Relaxed structures: Zr4AuGa

One point defect at a time was put into Zr4AuGa: Au-on-Zr antisite; Zr-on-Au antisite; Ga interstitial. The perfect cell has 24 atoms. Its lattice was held, and the atoms relaxed.

Zr4AuGa (P4/mcc), relaxed in r2SCAN+SOC:
{"group": "P4/mcc", "cell": {"a": 6.787, "c": 5.398}, "sites": [["Au", "2a", 0, 0, 0.25], ["Ga", "2c", 0.5, 0.5, 0.25], ["Zr", "8m", 0.1575, 0.3481, 0]]}

A neutral Au-on-Zr antisite in Zr4AuGa (P4/mcc), 24-atom cell, relaxed in r2SCAN:
24
Lattice="6.786 0 5.4134 0 6.786 5.4134 -6.786 0 5.4134" pbc="T T T"
Au 0.002 0.065 1.331
Zr -1.106 2.326 2.753
Zr 4.384 1.04 5.413
Zr -2.332 1.057 5.413
Zr 1.058 2.365 5.413
Zr -1.08 4.436 5.413
Ga -3.402 3.393 6.756
Ga 3.408 3.385 6.757
Zr 1.075 4.441 8.03
Zr -4.446 1.077 8.117
Zr 2.34 1.077 8.123
Zr -1.106 2.326 8.074
Zr -2.381 5.721 8.105
Zr 4.405 5.721 8.135
Zr -5.711 4.441 8.21
Au 0.002 0.065 9.496
Ga -3.378 3.385 9.483
Ga 3.384 3.393 9.484
Au -0.001 6.737 9.471
Au 1.167 2.501 10.827
Zr -1.024 4.318 10.827
Zr -4.401 5.719 10.827
Zr 2.358 5.706 10.827
Au -0.001 6.737 12.182

A neutral Au-on-Zr antisite in Zr4AuGa (P4/mcc), 24-atom cell, relaxed in PBEsol:
24
Lattice="6.7232 0 5.344 0 6.7232 5.344 -6.7232 0 5.344" pbc="T T T"
Au 0.005 0.062 1.318
Zr -1.09 2.314 2.707
Zr 4.344 1.035 5.344
Zr -2.316 1.051 5.344
Zr 1.046 2.34 5.344
Zr -1.067 4.396 5.344
Ga -3.371 3.359 6.674
Ga 3.373 3.363 6.67
Zr 1.057 4.393 7.934
Zr -4.398 1.062 8.025
Zr 2.325 1.062 8.007
Zr -1.09 2.314 7.981
Zr -2.359 5.674 7.995
Zr 4.364 5.674 8.037
Zr -5.666 4.393 8.098
Au 0.005 0.062 9.37
Ga -3.35 3.363 9.362
Ga 3.352 3.359 9.358
Au -0.007 6.68 9.352
Au 1.164 2.446 10.688
Zr -1.003 4.272 10.688
Zr -4.365 5.674 10.688
Zr 2.331 5.651 10.688
Au -0.007 6.68 12.025

A neutral Zr-on-Au antisite in Zr4AuGa (P4/mcc), 24-atom cell, relaxed in r2SCAN:
{"group": "I422", "cell": {"a": 9.597, "c": 10.827}, "sites": [["Au", "2b", 0, 0, 0.5], ["Au", "4e", 0, 0, 0.2495], ["Ga", "4c", 0, 0.5, 0], ["Ga", "4d", 0, 0.5, 0.25], ["Zr", "2a", 0, 0, 0], ["Zr", "16k", 0.0941, 0.2521, 0.6252], ["Zr", "16k", 0.0977, 0.258, 0.1264]]}

A neutral Zr-on-Au antisite in Zr4AuGa (P4/mcc), 24-atom cell, relaxed in PBEsol:
{"group": "I422", "cell": {"a": 9.508, "c": 10.688}, "sites": [["Au", "2b", 0, 0, 0.5], ["Au", "4e", 0, 0, 0.2502], ["Ga", "4c", 0, 0.5, 0], ["Ga", "4d", 0, 0.5, 0.25], ["Zr", "2a", 0, 0, 0], ["Zr", "16k", 0.0945, 0.2523, 0.6254], ["Zr", "16k", 0.0977, 0.2572, 0.1266]]}

A neutral Ga interstitial in Zr4AuGa (P4/mcc), 24-atom cell, relaxed in r2SCAN:
25
Lattice="6.786 0 5.4134 0 6.786 5.4134 -6.786 0 5.4134" pbc="T T T"
Zr 4.459 1.072 5.324
Zr 1.096 2.286 5.305
Zr -1.018 4.37 5.349
Zr -2.327 1.072 5.453
Ga 3.483 3.376 6.606
Ga -3.339 3.46 6.788
Au -0.05 6.736 6.775
Zr -4.38 1.055 8.095
Zr 2.209 1.339 8.095
Zr -1.035 2.032 8.095
Zr 5.709 2.343 8.095
Zr 1.43 4.326 8.095
Zr -5.736 4.364 8.095
Ga -1.111 4.58 8.095
Zr 4.416 5.65 8.095
Zr -2.935 6.222 8.095
Ga -3.339 3.46 9.402
Au -0.05 6.736 9.416
Ga 3.483 3.376 9.584
Zr 2.364 5.748 10.729
Zr -1.018 4.37 10.842
Zr 1.096 2.286 10.885
Zr -4.422 5.748 10.875
Au 0.046 6.676 12.131
Au 0.046 6.676 14.886

A neutral Ga interstitial in Zr4AuGa (P4/mcc), 24-atom cell, relaxed in PBEsol:
25
Lattice="6.7232 0 5.344 0 6.7232 5.344 -6.7232 0 5.344" pbc="T T T"
Zr 1.087 2.269 5.235
Zr 4.411 1.052 5.257
Zr -0.991 4.315 5.266
Zr -2.312 1.052 5.382
Ga 3.459 3.346 6.532
Ga -3.299 3.425 6.697
Au -0.055 6.669 6.683
Zr -4.337 1.041 7.992
Zr 2.152 1.371 7.992
Zr -1.038 2.013 7.992
Zr 5.664 2.311 7.992
Zr -5.679 4.311 7.992
Zr 1.411 4.302 7.992
Ga -1.12 4.547 7.992
Zr 4.383 5.604 7.992
Zr -2.947 6.179 7.991
Ga -3.299 3.425 9.286
Au -0.055 6.669 9.3
Ga 3.459 3.346 9.452
Zr 2.352 5.69 10.589
Zr 1.087 2.269 10.748
Zr -0.991 4.315 10.717
Zr -4.371 5.69 10.738
Au 0.056 6.614 11.979
Au 0.056 6.614 14.692

A neutral Ga interstitial in Zr4AuGa (P4/mcc), 24-atom cell, relaxed in r2SCAN+SOC:
25
Lattice="6.787 0 5.3978 0 6.787 5.3978 -6.787 0 5.3978" pbc="T T T"
Zr 4.461 1.073 5.309
Zr 1.089 2.284 5.294
Zr -1.019 4.379 5.33
Zr -2.326 1.073 5.437
Ga 3.482 3.374 6.59
Ga -3.34 3.458 6.767
Au -0.05 6.738 6.755
Zr -4.386 1.053 8.072
Zr 2.214 1.323 8.072
Zr -1.033 2.03 8.072
Zr 5.712 2.342 8.072
Zr 1.433 4.334 8.072
Zr -5.734 4.375 8.072
Ga -1.104 4.575 8.072
Zr 4.416 5.654 8.072
Zr -2.918 6.222 8.072
Ga -3.34 3.458 9.376
Au -0.05 6.738 9.389
Ga 3.482 3.374 9.554
Zr 2.36 5.747 10.703
Zr 1.089 2.284 10.85
Zr -1.019 4.379 10.814
Zr -4.427 5.747 10.839
Au 0.042 6.68 12.095
Au 0.042 6.68 14.844
